Relaxed structures: CrRhNi2

Biaxial strain was applied to CrRhNi2 in the (001) plane. Positive strain is tensile. The atoms and the rest of the lattice relaxed, so that the only stress is the imposed one.

CrRhNi2 (F222), -2.4% biaxial strain in the (001) plane, spin-polarized, relaxed in r2SCAN (VASP):
{"group": "F222", "cell": {"a": 4.986, "b": 4.987, "c": 7.494}, "sites": [["Cr", "4a", 0, 0, 0], ["Ni", "4b", 0, 0, 0.5], ["Ni", "4c", 0.25, 0.25, 0.25], ["Rh", "4d", 0.25, 0.25, 0.75]]}

CrRhNi2 (F222), -1.2% biaxial strain in the (001) plane, spin-polarized, relaxed in r2SCAN (VASP) (doubtful):
{"group": "F222", "cell": {"a": 5.047, "b": 5.049, "c": 7.404}, "sites": [["Cr", "4a", 0, 0, 0], ["Ni", "4b", 0, 0, 0.5], ["Ni", "4c", 0.25, 0.25, 0.25], ["Rh", "4d", 0.25, 0.25, 0.75]]}

CrRhNi2 (F222), +1.2% biaxial strain in the (001) plane, spin-polarized, relaxed in r2SCAN (VASP) (doubtful):
{"group": "F222", "cell": {"a": 5.17, "b": 5.171, "c": 7.227}, "sites": [["Cr", "4a", 0, 0, 0], ["Ni", "4b", 0, 0, 0.5], ["Ni", "4c", 0.25, 0.25, 0.25], ["Rh", "4d", 0.25, 0.25, 0.75]]}

CrRhNi2 (F222), +2.4% biaxial strain in the (001) plane, spin-polarized, relaxed in r2SCAN (VASP) (doubtful):
{"group": "F222", "cell": {"a": 5.231, "b": 5.233, "c": 7.136}, "sites": [["Cr", "4a", 0, 0, 0], ["Ni", "4b", 0, 0, 0.5], ["Ni", "4c", 0.25, 0.25, 0.25], ["Rh", "4d", 0.25, 0.25, 0.75]]}

CrRhNi2 (F222), +2.4% biaxial strain in the (001) plane, other dimensions held, spin-polarized, relaxed in r2SCAN (VASP):
{"group": "C222", "cell": {"a": 5.231, "b": 7.316, "c": 5.233}, "sites": [["Cr", "2a", 0, 0, 0], ["Cr", "2c", 0, 0.5, 0.5], ["Ni", "2b", 0, 0.5, 0], ["Ni", "2d", 0, 0, 0.5], ["Ni", "4k", 0.25, 0.25, 0.7499], ["Rh", "4k", 0.25, 0.25, 0.2523]]}
